Relaxed structures: LaPt3Zn2

In LaPt3Zn2, every Pt atom was replaced by Ni, Ag or Ir. Each began in the structure of LaPt3Zn2, and the atoms and the lattice relaxed within its symmetry.

LaPt3Zn2 (P6/mmm), relaxed in PBEsol (our DFT code):
{"group": "P6/mmm", "cell": {"a": 5.533, "c": 3.985}, "sites": [["La", "1a", 0, 0, 0], ["Pt", "3g", 0, 0.5, 0.5], ["Zn", "2c", "1/3", "2/3", 0]]}

LaPt3Zn2 (P6/mmm), relaxed in WC (GPAW):
{"group": "P6/mmm", "cell": {"a": 5.551, "c": 3.989}, "sites": [["La", "1a", 0, 0, 0], ["Pt", "3g", 0, 0.5, 0.5], ["Zn", "2c", "1/3", "2/3", 0]]}

LaPt3Zn2 (P6/mmm), relaxed in BEEF-vdW (VASP):
{"group": "P6/mmm", "cell": {"a": 5.658, "c": 4.064}, "sites": [["La", "1a", 0, 0, 0], ["Pt", "3g", 0, 0.5, 0.5], ["Zn", "2c", "1/3", "2/3", 0]]}

LaPt3Zn2 (P6/mmm), relaxed in HSEsol (our DFT code):
{"group": "P6/mmm", "cell": {"a": 5.519, "c": 3.993}, "sites": [["La", "1a", 0, 0, 0], ["Pt", "3g", 0, 0.5, 0.5], ["Zn", "2c", "1/3", "2/3", 0]]}

LaPt3Zn2 (P6/mmm), relaxed in HSE06 (our DFT code):
{"group": "P6/mmm", "cell": {"a": 5.571, "c": 4.033}, "sites": [["La", "1a", 0, 0, 0], ["Pt", "3g", 0, 0.5, 0.5], ["Zn", "2c", "1/3", "2/3", 0]]}

LaNi3Zn2 (P6/mmm), unstable to distortion according to a learned potential, relaxed in BEEF-vdW (VASP):
{"group": "P6/mmm", "cell": {"a": 5.327, "c": 3.914}, "sites": [["La", "1a", 0, 0, 0], ["Ni", "3g", 0, 0.5, 0.5], ["Zn", "2c", "1/3", "2/3", 0]]}

LaNi3Zn2 (P6/mmm), unstable to distortion according to a learned potential, relaxed in HSEsol (our DFT code):
{"group": "P6/mmm", "cell": {"a": 5.225, "c": 3.789}, "sites": [["La", "1a", 0, 0, 0], ["Ni", "3g", 0, 0.5, 0.5], ["Zn", "2c", "1/3", "2/3", 0]]}

LaNi3Zn2 (P6/mmm), unstable to distortion according to a learned potential, relaxed in HSE06 (our DFT code):
{"group": "P6/mmm", "cell": {"a": 5.292, "c": 3.834}, "sites": [["La", "1a", 0, 0, 0], ["Ni", "3g", 0, 0.5, 0.5], ["Zn", "2c", "1/3", "2/3", 0]]}

LaAg3Zn2 (P6/mmm), relaxed in BEEF-vdW (VASP):
{"group": "P6/mmm", "cell": {"a": 5.761, "c": 4.43}, "sites": [["Ag", "3g", 0, 0.5, 0.5], ["La", "1a", 0, 0, 0], ["Zn", "2c", "1/3", "2/3", 0]]}

LaAg3Zn2 (P6/mmm), relaxed in HSEsol (our DFT code):
{"group": "P6/mmm", "cell": {"a": 5.618, "c": 4.312}, "sites": [["Ag", "3g", 0, 0.5, 0.5], ["La", "1a", 0, 0, 0], ["Zn", "2c", "1/3", "2/3", 0]]}

LaAg3Zn2 (P6/mmm), relaxed in HSE06 (our DFT code):
{"group": "P6/mmm", "cell": {"a": 5.696, "c": 4.378}, "sites": [["Ag", "3g", 0, 0.5, 0.5], ["La", "1a", 0, 0, 0], ["Zn", "2c", "1/3", "2/3", 0]]}

LaIr3Zn2 (P6/mmm), relaxed in WC (GPAW):
{"group": "P6/mmm", "cell": {"a": 5.442, "c": 4.019}, "sites": [["Ir", "3g", 0, 0.5, 0.5], ["La", "1a", 0, 0, 0], ["Zn", "2c", "1/3", "2/3", 0]]}

LaIr3Zn2 (P6/mmm), relaxed in BEEF-vdW (VASP):
{"group": "P6/mmm", "cell": {"a": 5.534, "c": 4.083}, "sites": [["Ir", "3g", 0, 0.5, 0.5], ["La", "1a", 0, 0, 0], ["Zn", "2c", "1/3", "2/3", 0]]}

LaIr3Zn2 (P6/mmm), relaxed in HSEsol (our DFT code):
{"group": "P6/mmm", "cell": {"a": 5.446, "c": 3.969}, "sites": [["Ir", "3g", 0, 0.5, 0.5], ["La", "1a", 0, 0, 0], ["Zn", "2c", "1/3", "2/3", 0]]}

LaIr3Zn2 (P6/mmm), relaxed in HSE06 (our DFT code):
{"group": "P6/mmm", "cell": {"a": 5.49, "c": 4.003}, "sites": [["Ir", "3g", 0, 0.5, 0.5], ["La", "1a", 0, 0, 0], ["Zn", "2c", "1/3", "2/3", 0]]}

LaAg3Zn2 (P6/mmm), held on the lattice of LaPt3Zn2, relaxed in r2SCAN (our DFT code):
{"group": "P6/mmm", "cell": {"a": 5.591, "c": 3.983}, "sites": [["Ag", "3g", 0, 0.5, 0.5], ["La", "1a", 0, 0, 0], ["Zn", "2c", "1/3", "2/3", 0]]}

LaAg3Zn2 (P6/mmm), held on the lattice of LaPt3Zn2, relaxed in PBEsol (our DFT code):
{"group": "P6/mmm", "cell": {"a": 5.533, "c": 3.985}, "sites": [["Ag", "3g", 0, 0.5, 0.5], ["La", "1a", 0, 0, 0], ["Zn", "2c", "1/3", "2/3", 0]]}

LaAg3Zn2 (P6/mmm), held on the lattice of LaPt3Zn2, relaxed in BEEF-vdW (VASP):
{"group": "P6/mmm", "cell": {"a": 5.658, "c": 4.064}, "sites": [["Ag", "3g", 0, 0.5, 0.5], ["La", "1a", 0, 0, 0], ["Zn", "2c", "1/3", "2/3", 0]]}

LaAg3Zn2 (P6/mmm), held on the lattice of LaPt3Zn2, relaxed in HSEsol (our DFT code):
{"group": "P6/mmm", "cell": {"a": 5.519, "c": 3.993}, "sites": [["Ag", "3g", 0, 0.5, 0.5], ["La", "1a", 0, 0, 0], ["Zn", "2c", "1/3", "2/3", 0]]}

LaAg3Zn2 (P6/mmm), held on the lattice of LaPt3Zn2, relaxed in HSE06 (our DFT code):
{"group": "P6/mmm", "cell": {"a": 5.571, "c": 4.033}, "sites": [["Ag", "3g", 0, 0.5, 0.5], ["La", "1a", 0, 0, 0], ["Zn", "2c", "1/3", "2/3", 0]]}
